Relaxed structures: PtNi3GeSi3

A uniaxial stress strained PtNi3GeSi3 along [001]. Positive strain is tensile. Indices refer to the conventional cell of the ordered crystal (Pm). The atoms and the rest of the lattice relaxed, so that the only stress is the imposed one.

PtNi3GeSi3 (Pm), relaxed in PBE:
{"group": "Pm", "cell": {"a": 5.307, "b": 3.475, "c": 5.826, "beta": 90.34}, "sites": [["Ge", "1a", 0.194, 0, 0.5701], ["Ni", "1a", 0.5144, 0, 0.2998], ["Ni", "1a", 0, 0, 0.1946], ["Ni", "1b", 0.5016, 0.5, 0.6915], ["Pt", "1b", 0.9891, 0.5, 0.8207], ["Si", "1a", 0.6681, 0, 0.925], ["Si", "1b", 0.3254, 0.5, 0.0933], ["Si", "1b", 0.8074, 0.5, 0.405]]}

PtNi3GeSi3 (Pm), -3% uniaxial strain along [001], relaxed in PBE:
{"group": "Pm", "cell": {"a": 5.353, "b": 3.516, "c": 5.651, "beta": 90.48}, "sites": [["Ge", "1a", 0.1932, 0, 0.5751], ["Ni", "1a", 0.5155, 0, 0.3033], ["Ni", "1a", 0.9992, 0, 0.1938], ["Ni", "1b", 0.501, 0.5, 0.6876], ["Pt", "1b", 0.987, 0.5, 0.8231], ["Si", "1a", 0.6667, 0, 0.9198], ["Si", "1b", 0.3278, 0.5, 0.0969], ["Si", "1b", 0.8096, 0.5, 0.4004]]}

PtNi3GeSi3 (Pm), -1.5% uniaxial strain along [001], relaxed in PBE:
{"group": "Pm", "cell": {"a": 5.329, "b": 3.495, "c": 5.739, "beta": 90.41}, "sites": [["Ge", "1a", 0.1935, 0, 0.5725], ["Ni", "1a", 0.515, 0, 0.3016], ["Ni", "1a", 0.9997, 0, 0.1941], ["Ni", "1b", 0.5013, 0.5, 0.6895], ["Pt", "1b", 0.9881, 0.5, 0.8219], ["Si", "1a", 0.6674, 0, 0.9225], ["Si", "1b", 0.3266, 0.5, 0.0951], ["Si", "1b", 0.8086, 0.5, 0.4028]]}

PtNi3GeSi3 (Pm), +1.5% uniaxial strain along [001], relaxed in PBE:
{"group": "Pm", "cell": {"a": 5.295, "b": 3.45, "c": 5.914, "beta": 90.29}, "sites": [["Ge", "1a", 0.1949, 0, 0.5676], ["Ni", "1a", 0.5138, 0, 0.2979], ["Ni", "1a", 0.9999, 0, 0.1954], ["Ni", "1b", 0.5021, 0.5, 0.6936], ["Pt", "1b", 0.9901, 0.5, 0.8195], ["Si", "1a", 0.6689, 0, 0.9274], ["Si", "1b", 0.3243, 0.5, 0.0911], ["Si", "1b", 0.806, 0.5, 0.4074]]}

PtNi3GeSi3 (Pm), +3% uniaxial strain along [001], relaxed in PBE:
{"group": "Pm", "cell": {"a": 5.292, "b": 3.417, "c": 6.001, "beta": 90.24}, "sites": [["Ge", "1a", 0.1962, 0, 0.565], ["Ni", "1a", 0.5132, 0, 0.2959], ["Ni", "1a", 0.9997, 0, 0.1964], ["Ni", "1b", 0.5026, 0.5, 0.6957], ["Pt", "1b", 0.991, 0.5, 0.8184], ["Si", "1a", 0.6697, 0, 0.93], ["Si", "1b", 0.323, 0.5, 0.0885], ["Si", "1b", 0.8046, 0.5, 0.4101]]}

PtNi3GeSi3 (Pm), +3% uniaxial strain along [001], other dimensions held, relaxed in PBE:
{"group": "Pm", "cell": {"a": 5.307, "b": 3.475, "c": 6.001, "beta": 90.36}, "sites": [["Ge", "1a", 0.1967, 0, 0.5674], ["Ni", "1a", 0.5122, 0, 0.2947], ["Ni", "1a", 0.999, 0, 0.1971], ["Ni", "1b", 0.5031, 0.5, 0.6965], ["Pt", "1b", 0.9915, 0.5, 0.8181], ["Si", "1a", 0.6715, 0, 0.9282], ["Si", "1b", 0.3227, 0.5, 0.09], ["Si", "1b", 0.8033, 0.5, 0.4081]]}
